Relaxed structures: NaBaBO3

In NaBaBO3, every Na atom was replaced by Li, K or Rb. Each began in the structure of NaBaBO3, and the atoms and the lattice relaxed within its symmetry.

NaBaBO3 (C2/m), relaxed in r2SCAN+D3(BJ) (our DFT code):
{"group": "C2/m", "cell": {"a": 9.534, "b": 5.54, "c": 6.106, "beta": 99.12}, "sites": [["B", "4i", 0.1685, 0.5, 0.2515], ["Ba", "4i", 0.1658, 0.5, 0.7432], ["Na", "2a", 0, 0, 0], ["Na", "2c", 0, 0, 0.5], ["O", "4i", 0.2004, 0, 0.8189], ["O", "8j", 0.1026, 0.2851, 0.2892]]}

NaBaBO3 (C2/m), relaxed in OFR2 (VASP):
{"group": "C2/m", "cell": {"a": 9.506, "b": 5.532, "c": 6.118, "beta": 99.62}, "sites": [["B", "4i", 0.1681, 0.5, 0.2514], ["Ba", "4i", 0.1664, 0.5, 0.7419], ["Na", "2a", 0, 0, 0], ["Na", "2c", 0, 0, 0.5], ["O", "4i", 0.2005, 0, 0.8232], ["O", "8j", 0.1021, 0.2829, 0.2917]]}

LiBaBO3 (C2/m), unstable to distortion according to a learned potential, relaxed in PBEsol (our DFT code):
{"group": "C2/m", "cell": {"a": 9.244, "b": 5.422, "c": 5.827, "beta": 95.7}, "sites": [["B", "4i", 0.175, 0.5, 0.2543], ["Ba", "4i", 0.1614, 0.5, 0.7494], ["Li", "2a", 0, 0, 0], ["Li", "2c", 0, 0, 0.5], ["O", "4i", 0.1838, 0, 0.8091], ["O", "8j", 0.1033, 0.2792, 0.2862]]}

LiBaBO3 (C2/m), unstable to distortion according to a learned potential, relaxed in OFR2 (VASP):
{"group": "C2/m", "cell": {"a": 9.26, "b": 5.42, "c": 5.819, "beta": 95.64}, "sites": [["B", "4i", 0.1744, 0.5, 0.2538], ["Ba", "4i", 0.1618, 0.5, 0.7494], ["Li", "2a", 0, 0, 0], ["Li", "2c", 0, 0, 0.5], ["O", "4i", 0.1833, 0, 0.8081], ["O", "8j", 0.1021, 0.2776, 0.285]]}

KBaBO3 (C2/m), relaxed in PBEsol (our DFT code):
{"group": "C2/m", "cell": {"a": 9.772, "b": 5.799, "c": 6.554, "beta": 102.49}, "sites": [["B", "4i", 0.1658, 0.5, 0.2512], ["Ba", "4i", 0.1703, 0.5, 0.7316], ["K", "2a", 0, 0, 0], ["K", "2c", 0, 0, 0.5], ["O", "4i", 0.2228, 0, 0.8489], ["O", "8j", 0.11, 0.2954, 0.3066]]}

KBaBO3 (C2/m), relaxed in OFR2 (VASP):
{"group": "C2/m", "cell": {"a": 9.783, "b": 5.81, "c": 6.545, "beta": 102.67}, "sites": [["B", "4i", 0.166, 0.5, 0.251], ["Ba", "4i", 0.1698, 0.5, 0.7317], ["K", "2a", 0, 0, 0], ["K", "2c", 0, 0, 0.5], ["O", "4i", 0.2218, 0, 0.8489], ["O", "8j", 0.1098, 0.2947, 0.3066]]}

RbBaBO3 (C2/m), unstable to distortion according to a learned potential, relaxed in PBEsol (our DFT code):
{"group": "C2/m", "cell": {"a": 9.882, "b": 5.986, "c": 6.73, "beta": 103.29}, "sites": [["B", "4i", 0.1645, 0.5, 0.2501], ["Ba", "4i", 0.171, 0.5, 0.725], ["O", "4i", 0.2354, 0, 0.8638], ["O", "8j", 0.1143, 0.3022, 0.3136], ["Rb", "2a", 0, 0, 0], ["Rb", "2c", 0, 0, 0.5]]}

RbBaBO3 (C2/m), unstable to distortion according to a learned potential, relaxed in r2SCAN+D3(BJ) (our DFT code):
{"group": "C2/m", "cell": {"a": 9.89, "b": 6.006, "c": 6.769, "beta": 103.34}, "sites": [["B", "4i", 0.1639, 0.5, 0.25], ["Ba", "4i", 0.1698, 0.5, 0.7266], ["O", "4i", 0.236, 0, 0.8619], ["O", "8j", 0.1136, 0.3036, 0.3122], ["Rb", "2a", 0, 0, 0], ["Rb", "2c", 0, 0, 0.5]]}

RbBaBO3 (C2/m), unstable to distortion according to a learned potential, relaxed in OFR2 (VASP):
{"group": "C2/m", "cell": {"a": 9.881, "b": 6.007, "c": 6.735, "beta": 103.51}, "sites": [["B", "4i", 0.164, 0.5, 0.2496], ["Ba", "4i", 0.1702, 0.5, 0.7251], ["O", "4i", 0.2354, 0, 0.8646], ["O", "8j", 0.1136, 0.3019, 0.3137], ["Rb", "2a", 0, 0, 0], ["Rb", "2c", 0, 0, 0.5]]}
